Monoclinic InAl2Ga3PAs5 from first principles

This crystal was built from InAl5PAs5 (Cm; itself made from AlAs by substitution) by replacing 60% of the Al by Ga in an ordered pattern.

Method
r2SCAN: meta-GGA DFT (VASP), gave the structure
PBE0@PBE: hybrid DFT (GPAW), at the r2SCAN geometry
PBEsol: plane-wave DFT (VASP), relaxed for itself

Computing times, on virtual CPUs of a shared Intel Xeon server
Method | k-points | One run
r2SCAN (VASP) | 6×3×6 | not given
PBEsol (VASP) | 6×3×6 | not given
TPSS (VASP) | 6×3×6 | not given
PBE0@PBE (GPAW) | 3×2×3 | 2.9 min on 2 CPUs
One run is the wall time to compute the 12-atom cell from scratch, at fixed geometry with those k-points, plus any analysis of its bands, orbitals and charges, which differs between methods.

The formation energy's elemental references include orthorhombic P.

Structure
data_InAl2Ga3PAs5
_symmetry_space_group_name_H-M 'Cm'
_symmetry_Int_Tables_number 8
_cell_length_a 17.59
_cell_length_b 4.04
_cell_length_c 8.073
_cell_angle_alpha 90
_cell_angle_beta 103.32
_cell_angle_gamma 90
loop_
_atom_site_label
_atom_site_fract_x
_atom_site_fract_y
_atom_site_fract_z
Ga1 0.001 0 0.0017
Ga2 0.6643 0 0.3357
Al1 0.9993 0 0.4973
Ga3 0.3327 0 0.6675
Al2 0.6652 0 0.8295
P1 0.9264 0 0.2119
As1 0.2465 0 0.3823
As2 0.5806 0 0.5421
As3 0.9162 0 0.7083
As4 0.2461 0 0.8644
As5 0.5841 0 0.041
In1 0.3375 0 0.1683

Properties
Property | r2SCAN | PBE0@PBE | PBEsol
Band gap (eV) | 1.12 | 2.05 | 0.63
Formation energy (eV/atom) | −0.500 | n/a | −0.335
Volume per atom (Å³) | 23.26 | n/a | 23.19
Harmonic-mean electron mass (m_e) | 0.079 | n/a | 0.050
Harmonic-mean hole mass (m_e) | 0.18 | n/a | 0.12

In r2SCAN the gap is direct; the valence edge is mainly As p; the conduction edge is mainly Ga s and As s.

Stability
At 0 K, the machine-learned potential PET-OMat-S finds no imaginary vibration in a supercell of 24 atoms.